Relaxed structures: SnZrS2Se2

In SnZrS2Se2, a fraction x of the Zr atoms was replaced by Ti. Every composition used one cell of 12 atoms with 2 of these sites, and the atoms and the lattice relaxed.

SnZrS2Se2 (P-1), relaxed in r2SCAN+D3(BJ) (VASP):
{"group": "P-1", "cell": {"a": 3.718, "b": 6.504, "c": 7.167, "alpha": 116.5, "beta": 105.02, "gamma": 90.0}, "sites": [["S", "2i", 0.3837, 0.7198, 0.7672], ["Se", "2i", 0.1315, 0.7924, 0.2632], ["Sn", "1a", 0, 0, 0], ["Zr", "1e", 0.5, 0.5, 0]]}

SnZrS2Se2 (P-1), relaxed in rev-vdW-DF2 (VASP):
{"group": "P-1", "cell": {"a": 3.703, "b": 6.571, "c": 7.102, "alpha": 117.17, "beta": 105.04, "gamma": 90.01}, "sites": [["S", "2i", 0.3808, 0.7098, 0.7605], ["Se", "2i", 0.1355, 0.7946, 0.2719], ["Sn", "1a", 0, 0, 0], ["Zr", "1e", 0.5, 0.5, 0]]}

Sn2ZrTiS4Se4 (P-1), relaxed in rev-vdW-DF2 (VASP):
{"group": "P-1", "cell": {"a": 7.018, "b": 7.028, "c": 7.286, "alpha": 105.12, "beta": 104.93, "gamma": 115.87}, "sites": [["S", "2i", 0.2976, 0.0511, 0.837], ["S", "2i", 0.3042, 0.0696, 0.3429], ["Se", "2i", 0.2088, 0.4804, 0.1817], ["Se", "2i", 0.209, 0.4793, 0.6634], ["Sn", "1a", 0, 0, 0], ["Sn", "1b", 0, 0, 0.5], ["Ti", "1h", 0.5, 0.5, 0.5], ["Zr", "1e", 0.5, 0.5, 0]]}

SnTiS2Se2 (P-1), relaxed in r2SCAN+D3(BJ) (VASP):
{"group": "P-1", "cell": {"a": 3.591, "b": 6.362, "c": 6.967, "alpha": 63.12, "beta": 75.1, "gamma": 89.98}, "sites": [["S", "2i", 0.3827, 0.0654, 0.2355], ["Se", "2i", 0.1307, 0.4774, 0.738], ["Sn", "1a", 0, 0, 0], ["Ti", "1e", 0.5, 0.5, 0]]}

SnTiS2Se2 (P-1), relaxed in rev-vdW-DF2 (VASP):
{"group": "P-1", "cell": {"a": 3.577, "b": 6.445, "c": 6.928, "alpha": 117.67, "beta": 104.93, "gamma": 90.04}, "sites": [["S", "2i", 0.3795, 0.0695, 0.759], ["Se", "2i", 0.1346, 0.4829, 0.2695], ["Sn", "1a", 0, 0, 0], ["Ti", "1e", 0.5, 0.5, 0]]}
